Relaxed structures: Ba3MoO6

In Ba3MoO6, one O atom in 18 (4-fold site) was replaced by P, S or Br. All runs used one cell of 30 atoms, in which the atoms and the lattice relaxed.

Ba3MoO6 (C2/m), relaxed in r2SCAN:
{"group": "C2/m", "cell": {"a": 10.5, "b": 6.09, "c": 6.315, "beta": 123.35}, "sites": [["Ba", "2a", 0, 0, 0], ["Ba", "4i", 0.2429, 0, 0.727], ["Mo", "2d", 0, 0.5, 0.5], ["O", "4i", 0.2043, 0.5, 0.8003], ["O", "8j", 0.0589, 0.2769, 0.3524]]}

Ba3MoO6 (C2/m), relaxed in r2SCAN+D3(BJ)-ATM:
{"group": "C2/m", "cell": {"a": 10.474, "b": 6.07, "c": 6.305, "beta": 123.4}, "sites": [["Ba", "2a", 0, 0, 0], ["Ba", "4i", 0.2431, 0, 0.7279], ["Mo", "2d", 0, 0.5, 0.5], ["O", "4i", 0.2047, 0.5, 0.801], ["O", "8j", 0.059, 0.2765, 0.3524]]}

P substituting for O (4-fold site) in Ba3MoO6 (C2/m), 1 in 18, spin-polarized, relaxed in r2SCAN:
30
Lattice="-3.8505 0.1093 5.1448 7.2852 -0.3189 4.7661 5.1912 9.2728 -0.244" pbc="T T T"
Ba 1.593 3.068 1.107
O 4.826 4.956 1.424
O 4.22 7.601 1.412
Mo 3.522 6.044 2.364
Mo 3.142 0.216 2.484
O 7.422 8.065 3.11
O 1.857 1.351 3.22
O 2.598 4.613 3.286
O 2.445 7.329 3.367
Ba 4.985 9.111 3.525
Ba 5.277 3.044 3.622
O 4.553 0.329 3.755
O 4.807 6.101 3.803
O -0.734 3.306 3.938
Ba 7.318 5.959 4.563
Ba 1.666 2.935 5.166
O 9.581 5.442 5.683
O 4.084 2.559 5.804
O 3.617 9.109 5.775
Ba 3.392 6.387 6.024
Ba 4.092 -0.179 6.217
O 6.401 4.014 6.156
O 6.318 1.312 6.522
P 6.389 7.933 6.75
O 0.02 1.855 6.771
Mo 5.323 2.872 7.261
O 4.281 4.349 7.886
O 4.22 1.634 8.324
Ba 7.333 5.472 8.612
Ba 8.484 8.999 9.458

P substituting for O (4-fold site) in Ba3MoO6 (C2/m), 1 in 18, spin-polarized, relaxed in PBEsol:
30
Lattice="-3.805 0.1141 5.0956 7.2115 -0.3318 4.7297 5.1175 9.1886 -0.2405" pbc="T T T"
Ba 1.573 3.037 1.135
O 4.774 4.893 1.427
O 4.176 7.52 1.36
Mo 3.466 5.976 2.339
Mo 3.133 0.201 2.451
O 7.326 7.947 3.054
O 1.835 1.309 3.223
O 2.491 4.595 3.266
O 2.406 7.307 3.304
Ba 4.949 8.956 3.48
Ba 5.304 2.964 3.595
O 4.56 0.249 3.716
O 4.735 6.047 3.786
O -0.767 3.301 3.943
Ba 7.226 5.889 4.535
Ba 1.651 2.911 5.119
O 9.467 5.349 5.609
O 4.053 2.49 5.72
O 3.59 9.052 5.691
Ba 3.339 6.342 5.978
O 6.353 3.954 6.099
Ba 4.066 -0.182 6.166
O 6.233 1.259 6.544
P 6.323 7.877 6.676
O 0.042 1.885 6.765
Mo 5.246 2.846 7.212
O 4.227 4.378 7.751
O 4.047 1.713 8.282
Ba 7.232 5.428 8.541
Ba 8.407 8.902 9.371

P substituting for O (4-fold site) in Ba3MoO6 (C2/m), 1 in 18, spin-polarized, relaxed in r2SCAN+D3(BJ)-ATM:
30
Lattice="-3.8368 0.1074 5.1319 7.2567 -0.3179 4.7522 5.1728 9.2445 -0.2462" pbc="T T T"
Ba 1.584 3.059 1.099
O 4.816 4.935 1.421
O 4.217 7.577 1.408
Mo 3.512 6.023 2.357
Mo 3.132 0.219 2.477
O 7.393 8.05 3.117
O 1.843 1.356 3.202
O 2.578 4.599 3.272
O 2.435 7.312 3.352
Ba 4.963 9.093 3.516
Ba 5.285 3.031 3.6
O 4.544 0.332 3.744
O 4.788 6.074 3.799
O -0.737 3.285 3.935
Ba 7.291 5.944 4.55
Ba 1.666 2.924 5.149
O 9.549 5.427 5.656
O 4.075 2.549 5.775
O 3.599 9.077 5.759
Ba 3.374 6.363 6.012
Ba 4.07 -0.19 6.195
O 6.378 4.016 6.154
O 6.297 1.309 6.501
P 6.359 7.903 6.733
O 0.023 1.853 6.752
Mo 5.299 2.86 7.239
O 4.244 4.329 7.867
O 4.187 1.624 8.295
Ba 7.307 5.451 8.582
Ba 8.447 8.965 9.426
